ErRh2PtB (P4/mmm)

ErRh2PtB was modelled from YRh2PtB (P4/mmm) by replacing Y by Er.

How was it computed?
Structure relaxed by PBEsol in our DFT code. Relaxed separately: the hybrid HSE06 (our DFT code) and the machine-learned potential PET-OMat-S.

Computing times, on virtual CPUs of a shared AMD EPYC server
Method | k-points | One run
PBEsol (our DFT code) | 9×9×9 | 2.3 min on 1 CPU
r2SCAN (VASP) | 9×9×9 | not given
HSE06 (our DFT code) | 7×7×7 | 2.5 min on 12 CPUs
PET-OMat-S | n/a | under 1 s on 1 CPU
One run is the wall time to compute the 5-atom cell from scratch, at fixed geometry with those k-points, plus any analysis of its bands, orbitals and charges, which differs between methods.

PBEsol: Without U the 4f levels lie too near the Fermi level. HSE06: An open 4f shell can settle in one of several states, which need not be the lowest. HSE06 tends to make a metal's bands too wide and its moments too large, so a GGA is often nearer to measurement. The density of states is a broadened average over interpolated bands, and can be 20% or more from the value at the Fermi level itself. The spins were started parallel, and another order may lie lower.

Where are the atoms?
The crystal is tetragonal, P4/mmm (No. 123), with a = 4.177 Å, c = 4.171 Å. Its sites are B 1d (1/2, 1/2, 1/2); Er 1a (0, 0, 0); Rh 2e (0, 1/2, 1/2); Pt 1c (1/2, 1/2, 0).

What does the calculation predict?
Property | Method and value
Formation energy (eV/atom) | PBEsol gives −0.776, PET-OMat-S gives −0.873
Spin moment per atom (μB) | PBEsol gives 0.58, HSE06 gives 0.60
Volume per atom (Å³) | PBEsol gives 14.56, HSE06 gives 14.67, PET-OMat-S gives 14.98
Bulk modulus (GPa) | PET-OMat-S gives 188
Density of states at E_F (states/eV per atom) | PBEsol gives 1.47, HSE06 gives 0.04

It has no band gap in PBEsol, and the states at the Fermi level are mainly Er f. It has none in HSE06 either. All-electron PBEsol in the program FLEUR disagrees on the density of states at E_F, giving 4.01 states/eV per atom. r2SCAN-L in the program VASP has no result, as it failed a test of convergence.

What is known of its stability?
At 0 K, PET-OMat-S finds no imaginary vibration in a supercell of 40 atoms.